Mg4CdO5 (Immm)

This crystal was derived from Mg4ZnO5 (Immm; itself made from MgO by substitution) by replacing Zn by Cd.

How was it computed?
We optimised the atoms and lattice with plane-wave PBE in GPAW, keeping the symmetry. We then ran the hybrid HSE06 (VASP) and all-electron PBEsol (FLEUR) on the result. For comparison we relaxed it with the machine-learned potential SevenNet-0.

Computing times, on virtual CPUs of a shared server
Method | k-points | One run
PBE (GPAW) | 8×8×8 | 15 min on 8 CPUs
PBEsol (FLEUR) | 8×8×8 | not given
HSE06 (VASP) | 4×4×4 | not given
SevenNet-0 | n/a | under 1 s on 1 CPU
One run is the wall time to compute the 10-atom cell from scratch, at fixed geometry with those k-points, plus any analysis of its bands, orbitals and charges, which differs between methods.

In PBEsol, the valence edge lies off the points of symmetry and was only roughly located, which at times puts the hole mass 10% or more off.

Where are the atoms?
The crystal is orthorhombic (Immm). Its primitive cell in fractional coordinates:
a, b, c = 3.072, 4.398, 8.225 Å; α, β, γ = 105.51°, 100.77°, 90°
O 0.3866 0.8866 0.7732
O 0 0.5 0
O 0.6134 0.1134 0.2268
O 0.1993 0.6993 0.3986
O 0.8007 0.3007 0.6014
Mg 0.3953 0.3953 0.7905
Mg 0.6047 0.6047 0.2095
Mg 0.2036 0.2036 0.4071
Mg 0.7964 0.7964 0.5929
Cd 0 0 0

Mg has 6 O at 2.08 to 2.24 Å; Cd has 6 O at 2.20 to 2.34 Å.

What does the calculation predict?
Property | Method and value
Band gap (eV) | PBE gives 2.22, HSE06 gives 3.72, PBEsol gives 2.13
Formation energy (eV/atom) | PBE gives −2.290, SevenNet-0 gives −2.339
Volume per atom (Å³) | PBE gives 10.51, SevenNet-0 gives 10.53
Bulk modulus (GPa) | SevenNet-0 gives 148
Harmonic-mean electron mass (m_e) | PBEsol gives 0.299
Harmonic-mean hole mass (m_e) | PBEsol gives 1.78
Shear modulus (GPa) | SevenNet-0 gives 72

In PBE the gap is indirect; the valence edge is mainly O p and Cd d; the conduction edge is mainly O s, Cd s and Mg s.

What is known of its stability?
At 0 K, PBE in the program VASP finds no imaginary vibration at the zone centre.